Tetragonal V3WC4 from first principles

V3WC4 was built from Ta3CrC4 (P4/mmm; itself made from TaC by substitution) by replacing Ta by V, then replacing Cr by W.

r2SCAN: meta-GGA DFT (our DFT code), gave the structure
HSE06: hybrid DFT (our DFT code), relaxed for itself
PBEsol: plane-wave DFT (our DFT code), relaxed for itself
MACE-MPA-0: machine-learned potential, relaxed for itself

Computing times, on virtual CPUs of a shared Intel Xeon server
Method | k-points | One run
r2SCAN (our DFT code) | 12×12×4 | 81 s on 1 CPU
r2SCAN (VASP) | 12×12×4 | not given
PBEsol (our DFT code) | 12×12×4 | 59 s on 1 CPU
r2SCAN+rVV10 (VASP) | 12×12×4 | not given
mBEEF (VASP) | 12×12×4 | not given
HSE06 (our DFT code) | 10×10×3 | 1.9 min on 2 CPUs
HSEsol (our DFT code) | 10×10×3 | 1.7 min on 2 CPUs
MACE-MPA-0 | n/a | 1.3 s on 1 CPU
One run is the wall time to compute the 8-atom cell from scratch, at fixed geometry with those k-points, plus any analysis of its bands, orbitals and charges, which differs between methods.

The formation energy's elemental references include diamond-cubic C. HSE06 tends to make a metal's bands too wide and its moments too large, so a GGA is often nearer to measurement. The density of states is a broadened average over interpolated bands, and can be 20% or more from the value at the Fermi level itself.

Property | r2SCAN | HSE06 | PBEsol | MACE-MPA-0
Formation energy (eV/atom) | −0.400 | −0.351 | −0.366 | −0.312
Volume per atom (Å³) | 9.35 | 9.14 | 9.18 | 9.42
Bulk modulus (GPa) | 334 | 359 | 342 | 343
Density of states at E_F (states/eV per atom) | 0.52 | 0.42 | 0.52 | n/a
Shear modulus (GPa) | 227 | 250 | 227 | 167
Debye temperature from elasticity (K) | 807 | 843 | 805 | 697
Highest phonon at Γ (cm⁻¹) | n/a | 730 | 724 | 622

It has no band gap in r2SCAN, and the states at the Fermi level are mainly V d. It has none in HSE06 or HSEsol either.

At 0 K, PBEsol finds no imaginary vibration at the zone centre.

data_V3WC4
_symmetry_space_group_name_H-M 'P4/mmm'
_symmetry_Int_Tables_number 123
_cell_length_a 2.987
_cell_length_b 2.987
_cell_length_c 8.379
_cell_angle_alpha 90
_cell_angle_beta 90
_cell_angle_gamma 90
loop_
_atom_site_label
_atom_site_fract_x
_atom_site_fract_y
_atom_site_fract_z
C1 0 0 0.5
C2 0.5 0.5 0.2442
C3 0 0 0
W1 0.5 0.5 0.5
V1 0 0 0.2407
V2 0.5 0.5 0